Relaxed structures: RuNiSi2

Biaxial strain was applied to RuNiSi2 in the (001) plane. Positive strain is tensile. The atoms and the rest of the lattice relaxed, so that the only stress is the imposed one.

RuNiSi2 (P21), -2% biaxial strain in the (001) plane, relaxed in PBEsol (VASP):
{"group": "P2_1", "cell": {"a": 4.468, "b": 4.51, "c": 4.65, "beta": 90.18}, "sites": [["Ni", "2a", 0.3985, 0.6492, 0.3559], ["Ru", "2a", 0.119, 0.8533, 0.8455], ["Si", "2a", 0.0941, 0.3439, 0.6521], ["Si", "2a", 0.3994, 0.1535, 0.1705]]}

RuNiSi2 (P21), -1% biaxial strain in the (001) plane, relaxed in PBEsol (VASP):
{"group": "P2_1", "cell": {"a": 4.513, "b": 4.556, "c": 4.604, "beta": 90.07}, "sites": [["Ni", "2a", 0.3992, 0.6482, 0.3552], ["Ru", "2a", 0.1198, 0.8536, 0.8465], ["Si", "2a", 0.0936, 0.3432, 0.6524], ["Si", "2a", 0.4, 0.1549, 0.1697]]}

RuNiSi2 (P21), +1% biaxial strain in the (001) plane, relaxed in PBEsol (VASP):
{"group": "P2_1", "cell": {"a": 4.52, "b": 4.648, "c": 4.604, "beta": 90.14}, "sites": [["Ni", "2a", 0.3554, 0.145, 0.5997], ["Ru", "2a", 0.1509, 0.8553, 0.1217], ["Si", "2a", 0.1677, 0.6576, 0.5984], ["Si", "2a", 0.3477, 0.3421, 0.0923]]}

RuNiSi2 (P21), +2% biaxial strain in the (001) plane, relaxed in PBEsol (VASP):
{"group": "P2_1", "cell": {"a": 4.482, "b": 4.695, "c": 4.65, "beta": 90.25}, "sites": [["Ni", "2a", 0.3563, 0.1426, 0.5995], ["Ru", "2a", 0.1494, 0.8567, 0.123], ["Si", "2a", 0.1664, 0.6591, 0.5974], ["Si", "2a", 0.3481, 0.3416, 0.0916]]}

RuNiSi2 (P21), +2% biaxial strain in the (001) plane, other dimensions held, relaxed in PBEsol (VASP):
{"group": "P2_1", "cell": {"a": 4.56, "b": 4.695, "c": 4.65, "beta": 90.03}, "sites": [["Ni", "2a", 0.3583, 0.1424, 0.6013], ["Ru", "2a", 0.1495, 0.857, 0.1231], ["Si", "2a", 0.1669, 0.6591, 0.5978], ["Si", "2a", 0.3475, 0.3415, 0.09]]}
